Relaxed structures: BaMg2InGa

One point defect at a time was put into BaMg2InGa: Mg vacancy; Ba-on-Mg antisite; C interstitial. The perfect cell has 25 atoms. Its lattice was held, and the atoms relaxed.

BaMg2InGa (I4mm), relaxed in PBEsol:
{"group": "I4mm", "cell": {"a": 4.741, "c": 12.013}, "sites": [["Ba", "2a", 0, 0, 0.9994], ["Ga", "2a", 0, 0, 0.3876], ["In", "2a", 0, 0, 0.6122], ["Mg", "4b", 0, 0.5, 0.2606]]}

A neutral Mg vacancy in BaMg2InGa (I4mm), 25-atom cell, relaxed in r2SCAN:
24
Lattice="-7.1906 2.3969 -6.0546 2.3969 7.1906 -6.0546 7.1906 -2.3969 -6.0546" pbc="T T T"
Mg 0.05 7.229 -15.28
Mg 2.475 4.773 -15.225
Ba -0.028 4.795 -12.179
Ba 4.775 4.741 -11.985
Ga -2.384 2.42 -10.805
Ga -2.409 7.167 -10.805
Ga 2.267 2.404 -10.702
Ga 7.321 2.39 -10.702
Mg 2.347 -0.038 -9.225
Mg -0.078 2.417 -9.17
Mg -2.397 4.794 -9.214
Mg 2.34 4.806 -9.195
Mg -0.029 7.143 -9.242
In 4.763 -0.049 -7.499
In 4.825 4.843 -7.499
In 0 0 -7.391
In -4.765 4.765 -7.373
In -0.029 4.823 -7.373
Ba 2.425 2.395 -6.124
Ba -2.379 2.45 -5.931
Ga 0 0 -4.67
Mg 2.425 0.048 -3.188
Mg 0.057 2.384 -3.14
Ba 0 0 -0.019

A neutral Mg vacancy in BaMg2InGa (I4mm), 25-atom cell, relaxed in PBEsol:
24
Lattice="-7.1113 2.3704 -6.0067 2.3704 7.1113 -6.0067 7.1113 -2.3704 -6.0067" pbc="T T T"
Mg 0.053 7.15 -15.162
Mg 2.443 4.721 -15.102
Ba -0.013 4.741 -12.063
Ba 4.729 4.703 -11.896
Ga -2.354 2.396 -10.742
Ga -2.387 7.086 -10.742
Ga 2.272 2.374 -10.615
Ga 7.209 2.367 -10.615
Mg 2.317 -0.039 -9.156
Mg -0.036 7.073 -9.161
Mg -0.073 2.39 -9.095
Mg -2.37 4.741 -9.143
Mg 2.315 4.749 -9.115
In 4.711 0.006 -7.455
In 4.77 4.735 -7.455
In 0 0 -7.324
In -4.705 4.714 -7.306
In -0.036 4.768 -7.306
Ba 2.383 2.371 -6.056
Ba -2.359 2.409 -5.89
Ga 0 0 -4.635
Mg 2.406 0.038 -3.154
Mg 0.055 2.362 -3.108
Ba 0 0 -0.026

A neutral Ba-on-Mg antisite in BaMg2InGa (I4mm), 25-atom cell, relaxed in r2SCAN:
25
Lattice="-7.1906 2.3969 -6.0546 2.3969 7.1906 -6.0546 7.1906 -2.3969 -6.0546" pbc="T T T"
Mg 0.074 7.264 -15.259
Mg 2.439 4.777 -15.208
In -2.384 7.411 -13.372
Ba 4.745 4.835 -12.164
Ba 0 0 -12.077
Ba 0.004 4.801 -12.081
Ga 2.095 2.417 -10.845
Ga -2.398 2.429 -10.716
Ga -2.396 7.159 -10.716
Ba 4.794 2.397 -9.269
Mg 2.323 -0.073 -9.204
Mg -0.042 2.414 -9.154
Mg -2.397 4.794 -9.196
Mg 2.327 4.891 -9.195
Mg 0.007 7.204 -9.239
In 0 0 -7.418
In -4.766 4.741 -7.428
In -0.028 4.846 -7.428
In 4.781 -0.221 -7.317
Ba -2.348 2.356 -6.109
Ba 2.393 2.389 -6.027
Ga 0.301 4.774 -4.791
Ga 0 0 -4.713
Mg 2.39 -0.014 -3.185
Mg 0.069 2.3 -3.141

A neutral Ba-on-Mg antisite in BaMg2InGa (I4mm), 25-atom cell, relaxed in PBEsol:
25
Lattice="-7.1113 2.3704 -6.0067 2.3704 7.1113 -6.0067 7.1113 -2.3704 -6.0067" pbc="T T T"
Mg 2.426 4.719 -15.066
Mg 0.064 7.17 -15.138
In -2.36 7.31 -13.277
Ba 4.697 4.787 -12.064
Ba 0 0 -11.975
Ba -0.004 4.749 -11.988
Ga 2.053 2.391 -10.757
Ga -2.367 2.403 -10.644
Ga -2.374 7.079 -10.644
Ba 4.741 2.37 -9.237
Mg 0.005 7.123 -9.171
Mg 2.307 -0.059 -9.131
Mg -0.056 2.392 -9.059
Mg -2.37 4.741 -9.122
Mg 2.306 4.824 -9.114
In 0 0 -7.354
In -4.704 4.681 -7.359
In -0.037 4.801 -7.359
In 4.73 -0.199 -7.27
Ba -2.326 2.324 -6.057
Ba 2.374 2.363 -5.981
Ga 0.317 4.72 -4.75
Ga 0 0 -4.683
Mg 2.366 -0.012 -3.164
Mg 0.065 2.287 -3.107

A neutral C interstitial in BaMg2InGa (I4mm), 25-atom cell, relaxed in r2SCAN:
{"group": "I4", "cell": {"a": 10.719, "c": 12.109}, "sites": [["Ba", "2a", 0, 0, 0.4136], ["Ba", "8c", 0.103, 0.3014, 0.9069], ["C", "2a", 0, 0, 0.665], ["Ga", "2a", 0, 0, 0.8214], ["Ga", "8c", 0.1094, 0.3037, 0.2887], ["In", "2a", 0, 0, 0.0351], ["In", "8c", 0.1013, 0.3077, 0.5136], ["Mg", "4b", 0, 0.5, 0.1659], ["Mg", "8c", 0.096, 0.8089, 0.6531], ["Mg", "8c", 0.0977, 0.795, 0.1683]]}

A neutral C interstitial in BaMg2InGa (I4mm), 25-atom cell, relaxed in PBEsol:
{"group": "I4", "cell": {"a": 10.601, "c": 12.013}, "sites": [["Ba", "2a", 0, 0, 0.4149], ["Ba", "8c", 0.1031, 0.3004, 0.9066], ["C", "2a", 0, 0, 0.6589], ["Ga", "2a", 0, 0, 0.818], ["Ga", "8c", 0.1094, 0.3033, 0.2901], ["In", "2a", 0, 0, 0.0325], ["In", "8c", 0.1009, 0.3084, 0.5137], ["Mg", "4b", 0, 0.5, 0.1668], ["Mg", "8c", 0.097, 0.8074, 0.6538], ["Mg", "8c", 0.0975, 0.7955, 0.1687]]}
